Relaxed structures: CdMnTe2

A uniaxial stress strained CdMnTe2 along [100]. Positive strain is tensile. Indices refer to the conventional cell of the ordered crystal (Cm). On the cubic axes of the simpler crystal in which Mn and Cd aren't told apart, [100] is of the type <211>. The atoms and the rest of the lattice relaxed, so that the only stress is the imposed one.

CdMnTe2 (Cm), -1.5% uniaxial strain along [100], spin-polarized, relaxed in PBEsol (GPAW):
{"group": "Cm", "cell": {"a": 7.559, "b": 4.53, "c": 7.708, "beta": 108.54}, "sites": [["Cd", "2a", 0.0033, 0, 0.0054], ["Mn", "2a", 0.0006, 0.5, 0.4957], ["Te", "2a", 0.117, 0.5, 0.8606], ["Te", "2a", 0.1291, 0, 0.3884]]}

CdMnTe2 (Cm), -1.5% uniaxial strain along [100], spin-polarized, relaxed in PBE (CP2K):
{"group": "Pm", "cell": {"a": 7.781, "b": 4.632, "c": 7.907, "beta": 108.71}, "sites": [["Cd", "1a", 0.0026, 0, 0.0045], ["Cd", "1b", 0.503, 0.5, 0.0044], ["Mn", "1a", 0.5001, 0, 0.4959], ["Mn", "1b", 0.0002, 0.5, 0.4967], ["Te", "1a", 0.1285, 0, 0.3873], ["Te", "1a", 0.6183, 0, 0.8616], ["Te", "1b", 0.1186, 0.5, 0.8623], ["Te", "1b", 0.6288, 0.5, 0.3872]]}

CdMnTe2 (Cm), +1.5% uniaxial strain along [100], spin-polarized, relaxed in PBEsol (GPAW):
{"group": "Cm", "cell": {"a": 7.789, "b": 4.472, "c": 7.723, "beta": 110.09}, "sites": [["Cd", "2a", 0.0012, 0, 0.0038], ["Mn", "2a", 0.4969, 0, 0.4938], ["Te", "2a", 0.1204, 0.5, 0.8621], ["Te", "2a", 0.1315, 0, 0.3903]]}

CdMnTe2 (Cm), +1.5% uniaxial strain along [100], spin-polarized, relaxed in PBE (CP2K):
{"group": "Pm", "cell": {"a": 7.929, "b": 4.572, "c": 8.018, "beta": 110.25}, "sites": [["Cd", "1a", 0.9971, 0, 0.0007], ["Cd", "1b", 0.997, 0.5, 0.5005], ["Mn", "1a", 0.5051, 0, 0.5017], ["Mn", "1b", 0.5049, 0.5, 0.0015], ["Te", "1a", 0.1368, 0, 0.3797], ["Te", "1a", 0.6113, 0, 0.8682], ["Te", "1b", 0.1366, 0.5, 0.8796], ["Te", "1b", 0.6112, 0.5, 0.3681]]}

CdMnTe2 (Cm), +3% uniaxial strain along [100], spin-polarized, relaxed in PBEsol (GPAW):
{"group": "Cm", "cell": {"a": 7.904, "b": 4.444, "c": 7.728, "beta": 110.84}, "sites": [["Cd", "2a", 0.0001, 0, 0.0029], ["Mn", "2a", 0.4953, 0, 0.4929], ["Te", "2a", 0.122, 0.5, 0.8629], ["Te", "2a", 0.1327, 0, 0.3913]]}

CdMnTe2 (Cm), +3% uniaxial strain along [100], spin-polarized, relaxed in PBE (CP2K):
{"group": "Pm", "cell": {"a": 7.927, "b": 4.546, "c": 8.137, "beta": 110.94}, "sites": [["Cd", "1a", 0.9974, 0, 0.0002], ["Cd", "1b", 0.9978, 0.5, 0.5003], ["Mn", "1a", 0.5065, 0, 0.5045], ["Mn", "1b", 0.5063, 0.5, 0.0048], ["Te", "1a", 0.1361, 0, 0.3772], ["Te", "1a", 0.6098, 0, 0.8679], ["Te", "1b", 0.1359, 0.5, 0.8772], ["Te", "1b", 0.6101, 0.5, 0.368]]}

CdMnTe2 (Cm), +3% uniaxial strain along [100], other dimensions held, spin-polarized, relaxed in PBEsol (GPAW):
{"group": "Cm", "cell": {"a": 7.904, "b": 4.501, "c": 7.741, "beta": 109.86}, "sites": [["Cd", "2a", 0.0004, 0, 0.9974], ["Mn", "2a", 0.0037, 0.5, 0.5063], ["Te", "2a", 0.3675, 0.5, 0.6096], ["Te", "2a", 0.3784, 0, 0.1368]]}

CdMnTe2 (Cm), +3% uniaxial strain along [100], other dimensions held, spin-polarized, relaxed in PBE (CP2K):
{"group": "Pm", "cell": {"a": 7.941, "b": 4.602, "c": 8.136, "beta": 110.01}, "sites": [["Cd", "1a", 0.9977, 0, 0.0006], ["Cd", "1b", 0.9978, 0.5, 0.5006], ["Mn", "1a", 0.5059, 0, 0.5038], ["Mn", "1b", 0.5056, 0.5, 0.0038], ["Te", "1a", 0.1359, 0, 0.3776], ["Te", "1a", 0.6106, 0, 0.8681], ["Te", "1b", 0.1358, 0.5, 0.8776], ["Te", "1b", 0.6107, 0.5, 0.3681]]}
